Relaxed structures: InP

Films of InP with (110) faces were cut to different thicknesses. Each has the bulk's composition, and bare surfaces. The in-plane lattice was held at the bulk's, and all atoms relaxed.

The (110) surface of InP (F-43m), 4.2 Å film, relaxed in PBE (VASP):
4
Lattice="5.9586 0 0 0 4.2134 0 0 0 15.1067" pbc="T T F"
P 4.252 0 6.267
In 3.196 2.107 7.227
In 0.217 0 7.88
P 1.273 2.107 8.839

The (110) surface of InP (F-43m), 8.4 Å film, relaxed in PBE (VASP):
8
Lattice="5.9586 0 0 0 4.2134 0 0 0 19.3201" pbc="T T F"
P 4.479 0 6.258
In 3.244 2.107 6.971
In 5.82 0 8.466
P 1.353 2.107 8.672
P 4.332 0 10.648
In 2.841 2.107 10.854
In 0.265 0 12.349
P 1.5 2.107 13.062

The (110) surface of InP (F-43m), 12.6 Å film, relaxed in PBE (VASP):
12
Lattice="5.9586 0 0 0 4.2134 0 0 0 23.5334" pbc="T T F"
P 4.537 0 6.268
In 3.295 2.107 6.952
In 5.855 0 8.498
P 1.385 2.107 8.639
P 4.387 0 10.664
In 2.886 2.107 10.769
In 5.865 0 12.765
P 1.407 2.107 12.869
P 4.365 0 14.894
In 2.876 2.107 15.035
In 0.316 0 16.581
P 1.558 2.107 17.265

The (110) surface of InP (F-43m), 16.9 Å film, relaxed in PBE (VASP):
16
Lattice="5.9586 0 0 0 4.2134 0 0 0 27.7468" pbc="T T F"
P 4.562 0 6.27
In 3.317 2.107 6.947
In 5.875 0 8.504
P 1.407 2.107 8.633
P 4.415 0 10.676
In 2.915 2.107 10.753
In 5.885 0 12.792
P 1.417 2.107 12.842
P 4.396 0 14.904
In 2.906 2.107 14.955
In 5.894 0 16.993
P 1.436 2.107 17.071
P 4.386 0 19.114
In 2.896 2.107 19.242
In 0.338 0 20.8
P 1.583 2.107 21.477
